Relaxed structures: CoNiAu2Sn4

Biaxial strain was applied to CoNiAu2Sn4 in the (100) plane. Positive strain is tensile. Indices refer to the conventional cell of the ordered crystal (P2/m). On the hexagonal axes of the simpler crystal in which Co and Ni aren't told apart, (100) is of the type {0001}. The atoms and the rest of the lattice relaxed, so that the only stress is the imposed one.

CoNiAu2Sn4 (P2/m), relaxed in PBEsol (GPAW):
{"group": "P2/m", "cell": {"a": 5.272, "b": 4.095, "c": 7.066, "beta": 90.08}, "sites": [["Au", "1d", 0.5, 0, 0], ["Au", "1h", 0.5, 0.5, 0.5], ["Co", "1a", 0, 0, 0], ["Ni", "1f", 0, 0.5, 0.5], ["Sn", "2m", 0.2092, 0, 0.332], ["Sn", "2n", 0.2083, 0.5, 0.8366]]}

CoNiAu2Sn4 (P2/m), +1% biaxial strain in the (100) plane, relaxed in r2SCAN (VASP):
{"group": "P2/m", "cell": {"a": 5.259, "b": 4.163, "c": 7.19, "beta": 90.09}, "sites": [["Au", "1d", 0.5, 0, 0], ["Au", "1h", 0.5, 0.5, 0.5], ["Co", "1a", 0, 0, 0], ["Ni", "1f", 0, 0.5, 0.5], ["Sn", "2m", 0.2071, 0, 0.3315], ["Sn", "2n", 0.2066, 0.5, 0.837]]}

CoNiAu2Sn4 (P2/m), +1% biaxial strain in the (100) plane, relaxed in PBEsol (GPAW):
{"group": "P2/m", "cell": {"a": 5.234, "b": 4.136, "c": 7.137, "beta": 90.1}, "sites": [["Au", "1d", 0.5, 0, 0], ["Au", "1h", 0.5, 0.5, 0.5], ["Co", "1a", 0, 0, 0], ["Ni", "1f", 0, 0.5, 0.5], ["Sn", "2m", 0.2087, 0, 0.3318], ["Sn", "2n", 0.2079, 0.5, 0.8368]]}

CoNiAu2Sn4 (P2/m), +2% biaxial strain in the (100) plane, relaxed in r2SCAN (VASP):
{"group": "P2/m", "cell": {"a": 5.225, "b": 4.204, "c": 7.261, "beta": 90.12}, "sites": [["Au", "1d", 0.5, 0, 0], ["Au", "1h", 0.5, 0.5, 0.5], ["Co", "1a", 0, 0, 0], ["Ni", "1f", 0, 0.5, 0.5], ["Sn", "2m", 0.2062, 0, 0.3311], ["Sn", "2n", 0.2061, 0.5, 0.8372]]}

CoNiAu2Sn4 (P2/m), +2% biaxial strain in the (100) plane, relaxed in PBEsol (GPAW):
{"group": "P2/m", "cell": {"a": 5.2, "b": 4.177, "c": 7.208, "beta": 90.13}, "sites": [["Au", "1d", 0.5, 0, 0], ["Au", "1h", 0.5, 0.5, 0.5], ["Co", "1a", 0, 0, 0], ["Ni", "1f", 0, 0.5, 0.5], ["Sn", "2m", 0.208, 0, 0.3316], ["Sn", "2n", 0.2075, 0.5, 0.837]]}

CoNiAu2Sn4 (P2/m), +3% biaxial strain in the (100) plane, relaxed in r2SCAN (VASP):
{"group": "P2/m", "cell": {"a": 5.196, "b": 4.245, "c": 7.333, "beta": 90.15}, "sites": [["Au", "1d", 0.5, 0, 0], ["Au", "1h", 0.5, 0.5, 0.5], ["Co", "1a", 0, 0, 0], ["Ni", "1f", 0, 0.5, 0.5], ["Sn", "2m", 0.2054, 0, 0.3308], ["Sn", "2n", 0.2056, 0.5, 0.8374]]}

CoNiAu2Sn4 (P2/m), +3% biaxial strain in the (100) plane, relaxed in PBEsol (GPAW):
{"group": "P2/m", "cell": {"a": 5.17, "b": 4.218, "c": 7.278, "beta": 90.17}, "sites": [["Au", "1d", 0.5, 0, 0], ["Au", "1h", 0.5, 0.5, 0.5], ["Co", "1a", 0, 0, 0], ["Ni", "1f", 0, 0.5, 0.5], ["Sn", "2m", 0.2074, 0, 0.3312], ["Sn", "2n", 0.207, 0.5, 0.8372]]}

CoNiAu2Sn4 (P2/m), +3% biaxial strain in the (100) plane, other dimensions held, relaxed in r2SCAN (VASP):
{"group": "P2/m", "cell": {"a": 5.296, "b": 4.245, "c": 7.333, "beta": 90.07}, "sites": [["Au", "1d", 0.5, 0, 0], ["Au", "1h", 0.5, 0.5, 0.5], ["Co", "1a", 0, 0, 0], ["Ni", "1f", 0, 0.5, 0.5], ["Sn", "2m", 0.2051, 0, 0.3308], ["Sn", "2n", 0.2049, 0.5, 0.8375]]}

CoNiAu2Sn4 (P2/m), +3% biaxial strain in the (100) plane, other dimensions held, relaxed in PBEsol (GPAW):
{"group": "P2/m", "cell": {"a": 5.272, "b": 4.218, "c": 7.278, "beta": 90.09}, "sites": [["Au", "1d", 0.5, 0, 0], ["Au", "1h", 0.5, 0.5, 0.5], ["Co", "1a", 0, 0, 0], ["Ni", "1f", 0, 0.5, 0.5], ["Sn", "2m", 0.2072, 0, 0.3312], ["Sn", "2n", 0.2065, 0.5, 0.8373]]}
